Relaxed structures: AlB2

The amount of Cr in AlB2 was varied, by putting it in place of one Al atom in cells of 72, 48 and 24 atoms. In each cell the atoms and the lattice relaxed.

AlB2 (P6/mmm), relaxed in optPBE-vdW (VASP):
{"group": "P6/mmm", "cell": {"a": 3.016, "c": 3.294}, "sites": [["Al", "1a", 0, 0, 0], ["B", "2d", "1/3", "2/3", 0.5]]}

Cr substituting for Al in AlB2 (P6/mmm), 4.17% Cr, relaxed in PBEsol (our DFT code):
{"group": "R-3m", "cell": {"a": 10.369, "c": 19.482}, "sites": [["Al", "3b", 0, 0, 0.5], ["Al", "6c", 0, 0, 0.1668], ["Al", "6c", 0, 0, 0.3336], ["Al", "9d", 0, 0.5, 0.5], ["Al", "9e", 0, 0.5, 0], ["Al", "18h", 0.0015, 0.5007, 0.8331], ["Al", "18h", 0.0074, 0.5037, 0.6666], ["B", "36i", 0.0001, 0.1666, 0.4169], ["B", "36i", 0.0001, 0.165, 0.9167], ["B", "36i", 0.0001, 0.1665, 0.7495], ["B", "36i", 0.0002, 0.3328, 0.0827], ["Cr", "3a", 0, 0, 0]]}

Cr substituting for Al in AlB2 (P6/mmm), 4.17% Cr, relaxed in optPBE-vdW (VASP):
{"group": "R-3m", "cell": {"a": 10.428, "c": 19.716}, "sites": [["Al", "3b", 0, 0, 0.5], ["Al", "6c", 0, 0, 0.1672], ["Al", "6c", 0, 0, 0.3337], ["Al", "9d", 0, 0.5, 0.5], ["Al", "9e", 0, 0.5, 0], ["Al", "18h", 0.0012, 0.5006, 0.8332], ["Al", "18h", 0.0085, 0.5042, 0.6666], ["B", "36i", 0.0001, 0.1665, 0.4169], ["B", "36i", 0.0001, 0.1651, 0.9162], ["B", "36i", 0.0002, 0.1665, 0.7494], ["B", "36i", 0.0003, 0.3329, 0.0828], ["Cr", "3a", 0, 0, 0]]}

Cr substituting for Al in AlB2 (P6/mmm), 4.17% Cr, relaxed in r2SCAN (our DFT code):
{"group": "R-3m", "cell": {"a": 10.353, "c": 19.508}, "sites": [["Al", "3b", 0, 0, 0.5], ["Al", "6c", 0, 0, 0.1672], ["Al", "6c", 0, 0, 0.3337], ["Al", "9d", 0, 0.5, 0.5], ["Al", "9e", 0, 0.5, 0], ["Al", "18h", 0.0012, 0.5006, 0.8332], ["Al", "18h", 0.0083, 0.5042, 0.6666], ["B", "36i", 0.0001, 0.1665, 0.4169], ["B", "36i", 0.0001, 0.1652, 0.9162], ["B", "36i", 0.0002, 0.1665, 0.7495], ["B", "36i", 0.0002, 0.3329, 0.0828], ["Cr", "3a", 0, 0, 0]]}

Cr substituting for Al in AlB2 (P6/mmm), 6.25% Cr, relaxed in PBEsol (our DFT code):
{"group": "Fmmm", "cell": {"a": 10.358, "b": 11.953, "c": 12.961}, "sites": [["Al", "4b", 0, 0, 0.5], ["Al", "8c", 0, 0.25, 0.25], ["Al", "8h", 0, 0.2458, 0], ["Al", "8i", 0, 0, 0.2497], ["Al", "16k", 0.25, 0.1249, 0.25], ["Al", "16o", 0.2445, 0.1232, 0], ["B", "16n", 0.1651, 0, 0.1242], ["B", "16n", 0.167, 0, 0.3757], ["B", "32p", 0.0827, 0.1237, 0.1249], ["B", "32p", 0.083, 0.1248, 0.3756], ["B", "32p", 0.1663, 0.2497, 0.1244], ["Cr", "4a", 0, 0, 0]]}

Cr substituting for Al in AlB2 (P6/mmm), 6.25% Cr, relaxed in optPBE-vdW (VASP):
{"group": "Fmmm", "cell": {"a": 10.418, "b": 12.018, "c": 13.123}, "sites": [["Al", "4b", 0, 0, 0.5], ["Al", "8c", 0, 0.25, 0.25], ["Al", "8h", 0, 0.2452, 0], ["Al", "8i", 0, 0, 0.2503], ["Al", "16k", 0.25, 0.125, 0.25], ["Al", "16o", 0.2435, 0.1229, 0], ["B", "16n", 0.1652, 0, 0.1249], ["B", "16n", 0.167, 0, 0.3758], ["B", "32p", 0.0828, 0.1238, 0.1256], ["B", "32p", 0.0829, 0.1248, 0.3757], ["B", "32p", 0.1663, 0.2497, 0.1245], ["Cr", "4a", 0, 0, 0]]}

Cr substituting for Al in AlB2 (P6/mmm), 6.25% Cr, relaxed in r2SCAN (our DFT code):
{"group": "Fmmm", "cell": {"a": 10.342, "b": 11.941, "c": 12.974}, "sites": [["Al", "4b", 0, 0, 0.5], ["Al", "8c", 0, 0.25, 0.25], ["Al", "8h", 0, 0.2453, 0], ["Al", "8i", 0, 0, 0.2504], ["Al", "16k", 0.25, 0.125, 0.25], ["Al", "16o", 0.2439, 0.1229, 0], ["B", "16n", 0.1654, 0, 0.1251], ["B", "16n", 0.1669, 0, 0.3758], ["B", "32p", 0.0829, 0.1239, 0.1258], ["B", "32p", 0.083, 0.1249, 0.3757], ["B", "32p", 0.1663, 0.2497, 0.1245], ["Cr", "4a", 0, 0, 0]]}

Cr substituting for Al in AlB2 (P6/mmm), 12.5% Cr, spin-polarized, relaxed in PBEsol (our DFT code):
{"group": "P6/mmm", "cell": {"a": 5.967, "c": 6.447}, "sites": [["Al", "1b", 0, 0, 0.5], ["Al", "3f", 0, 0.5, 0], ["Al", "3g", 0, 0.5, 0.5], ["B", "4h", "1/3", "2/3", 0.2451], ["B", "12o", 0.1652, 0.3304, 0.2481], ["Cr", "1a", 0, 0, 0]]}

Cr substituting for Al in AlB2 (P6/mmm), 12.5% Cr, spin-polarized, relaxed in optPBE-vdW (VASP):
{"group": "P6/mmm", "cell": {"a": 6.001, "c": 6.535}, "sites": [["Al", "1b", 0, 0, 0.5], ["Al", "3f", 0, 0.5, 0], ["Al", "3g", 0, 0.5, 0.5], ["B", "4h", "1/3", "2/3", 0.2455], ["B", "12o", 0.1653, 0.3305, 0.2491], ["Cr", "1a", 0, 0, 0]]}

Cr substituting for Al in AlB2 (P6/mmm), 12.5% Cr, spin-polarized, relaxed in LDA (GPAW):
{"group": "P6/mmm", "cell": {"a": 5.92, "c": 6.389}, "sites": [["Al", "1b", 0, 0, 0.5], ["Al", "3f", 0, 0.5, 0], ["Al", "3g", 0, 0.5, 0.5], ["B", "4h", "1/3", "2/3", 0.2451], ["B", "12o", 0.1652, 0.3304, 0.2479], ["Cr", "1a", 0, 0, 0]]}

Cr substituting for Al in AlB2 (P6/mmm), 12.5% Cr, spin-polarized, relaxed in r2SCAN (our DFT code) (doubtful):
{"group": "P6/mmm", "cell": {"a": 5.97, "c": 6.472}, "sites": [["Al", "1b", 0, 0, 0.5], ["Al", "3f", 0, 0.5, 0], ["Al", "3g", 0, 0.5, 0.5], ["B", "4h", "1/3", "2/3", 0.2462], ["B", "12o", 0.1656, 0.3312, 0.2501], ["Cr", "1a", 0, 0, 0]]}
